TaI3Br (C2/m)

This crystal was built from TaCl3Br (C2/m) by replacing Cl by I.

Our DFT code relaxed the cell in r2SCAN+D3(BJ), with our DFT code's soft PAW datasets, plane waves to 500 eV, Gaussian smearing of 0.02 eV. That geometry also served for G0W0@HSE06 (VASP). A copy was also relaxed with rVV10 (our DFT code) and the machine-learned potential SevenNet-0+D3(BJ).

Computing times, on virtual CPUs of a shared AMD EPYC server
Method | k-points | One run
r2SCAN+D3(BJ) (our DFT code) | 5×5×5 | 1.9 min on 1 CPU
r2SCAN+D3(BJ) (VASP) | 5×5×5 | not given
rVV10 (our DFT code) | 5×5×5 | 1.8 min on 1 CPU
SCAN (VASP) | 5×5×5 | not given
TASK (VASP) | 5×5×5 | not given
HSE06+D3(BJ) (our DFT code) | 3×3×3 | 72 s on 2 CPUs
M06-SX (VASP) | 3×3×3 | not given
G0W0@HSE06 (VASP) | 2×2×2 | not given
evGW0@r2SCAN (VASP) | 2×2×2 | not given
SevenNet-0+D3(BJ) | n/a | under 1 s on 1 CPU
One run is the wall time to compute the 10-atom cell from scratch, at fixed geometry with those k-points, plus any analysis of its bands, orbitals and charges, which differs between methods. Semilocal runs correct the energies, forces and stresses of HSE06+D3(BJ) (our DFT code) and M06-SX (VASP) for a coarse k-mesh, and a single run's time leaves them out.

The G0W0@HSE06 gap is rough, as its basis and k-mesh aren't fully converged. Spin-orbit coupling is left out of the properties listed below, though the crystal holds I. The formation energy's elemental references include the Br2 molecule and the I2 molecule.

Property | r2SCAN+D3(BJ) | G0W0@HSE06 | rVV10 | SevenNet-0+D3(BJ)
Band gap (eV) | 0.57 | 1.59 | 0.36 | n/a
Formation energy (eV/atom) | −0.905 | n/a | −0.901 | −0.906
Volume per atom (Å³) | 34.68 | n/a | 34.55 | 33.32
Bulk modulus (GPa) | 16 | n/a | 20 | 19
Harmonic-mean electron mass (m_e) | 1.386 | n/a | n/a | n/a
Shear modulus (GPa) | 9 | n/a | 10 | 9
Highest TO phonon at Γ (cm⁻¹) | n/a | n/a | 224 | 210

In r2SCAN+D3(BJ) the gap is nearly direct; the valence edge is mainly I p; the conduction edge is mainly Ta d. The self-consistent evGW0@r2SCAN in the program VASP gives a band gap of 1.68 eV.

At 0 K, rVV10 finds no imaginary vibration at the zone centre.

The crystal is monoclinic, C2/m (No. 12), with a = 13.157 Å, b = 7.522 Å, c = 9.333 Å, β = 131.3°. Its sites are I 4i (0.6918, 0, 0.152), 8j (0.0361, 0.246, 0.318); Br 4i (0.2050, 0, 0.163); Ta 4g (0, 0.207, 0).